Orthorhombic Na4Mn2O5 from first principles

The starting structure is Materials Project mp-18869.

VASP relaxed the atoms and the lattice in PBE+U, with PBE PAW potentials (O, Na_pv, Mn_pv), a 520 eV cutoff, Gaussian smearing of 0.05 eV, U = 3.9 eV on Mn d and 5×5×5 k-points along the computed cell's own vectors. r2SCAN was run once at that geometry, with no U, from the same starting spins. The spins are collinear and spin–orbit coupling is left out, so no moment has an orbital part. An atom's moment is the part within a sphere round it, so the atoms' moments needn't add up to the cell's. In a test, such moments on V to Ni lay typically 0.2 to 0.4 μB from measured ordered moments. In a test, a search of spin orders like the one below ended with antiparallel spins for three in four known antiferromagnets, and with parallel ones for seven in eight ferromagnets.

Computing times, on virtual CPUs of a shared Intel Xeon server
Method | k-points | Work | Runs | Total CPU time
PBE+U (VASP) | 5×5×5 | 1 cell of 22 atoms, relaxed | 6 | 3.1 h
r2SCAN (VASP) | 5×5×5 | 1 cell of 22 atoms, fixed geometry | 1 | 57 min
A total includes any relaxation, mostly from another method's geometry, and further runs for band edges, spin states, other properties or references, whose cells and meshes can differ.

The PBE+U formation energy is against the pure elements, each relaxed by the same method but with no U on Mn. It includes the fitted corrections of Wang et al. (2021) that the Materials Project uses: −0.687 eV for each O and −1.668 eV for each Mn. In a test on known compounds, such values lay typically 0.05 eV per atom from measured enthalpies, and over 0.18 in one case of ten. It doesn't show whether the crystal is stable against other compounds.

The crystal is orthorhombic (Fddd). Its 22-atom cell in extended XYZ format, in Å:
22
Lattice="2.9126 4.7838 0 -2.9126 4.7838 0 2.9126 0 9.947" pbc="T T T"
O 1.456 2.392 4.973
O 0 4.784 6.272
O 1.456 7.176 1.323
O 1.456 7.176 8.624
O 0 4.784 3.651
O 2.913 4.784 6.296
O 2.913 4.784 3.675
O 1.456 2.392 8.648
O 0 0 0
O 1.456 2.392 1.299
Na 4.397 4.777 8.153
Na 2.94 7.168 6.768
Na -1.484 4.777 1.794
Na 1.428 4.791 8.153
Na 2.885 2.399 6.768
Na -0.028 7.168 3.179
Na 0.028 2.399 3.179
Na 1.484 4.791 1.794
Mn 1.456 4.495 4.973
Mn 0 2.103 0
Mn 0 7.464 0
Mn 1.456 0.289 4.973

Spin moments in μB, in the same order of atoms:
PBE+U: 0.00 0.00 0.00 0.00 0.00 0.00 0.00 0.00 0.00 0.00 0.00 0.00 0.00 0.00 0.00 0.00 0.00 0.00 3.76 3.76 −3.76 −3.76
r2SCAN: 0.00 0.00 0.00 0.00 0.00 0.00 0.00 0.00 0.00 0.00 0.00 0.00 0.00 0.00 0.00 0.00 0.00 0.00 3.58 3.58 −3.58 −3.58

Net spin moment of the 22-atom cell: PBE+U gives 0.00 μB, r2SCAN gives 0.00 μB
Formation energy: PBE+U gives −1.891 eV/atom
Volume: PBE+U gives 12.60 Å³ per atom

In PBE+U the state given has antiparallel spins that cancel, and a gap at the computed k-points. Its spins started with sizes of 5 μB on Mn. The crystal was first relaxed from a start with parallel spins, and two other patterns of signs were then tried at that geometry. The lower lay 78 meV per atom of Mn below the first state, so it was relaxed in its turn and is the one given. The first had parallel spins, with a net moment of 16.00 μB for this cell. An order that wasn't tried may lie lower. The relaxation kept the symmetry of the atoms and their starting spins. Any distortions of under 0.02 Å were then averaged out.

The measured lattice constant a is 5.721 Å (Brachtel and Hoppe, 1980), while PBE+U gives 5.825 Å. The measured lattice constant b is 9.425 Å (Brachtel and Hoppe, 1980), while PBE+U gives 9.568 Å. The measured lattice constant c is 19.67 Å (Brachtel and Hoppe, 1980), while PBE+U gives 19.894 Å.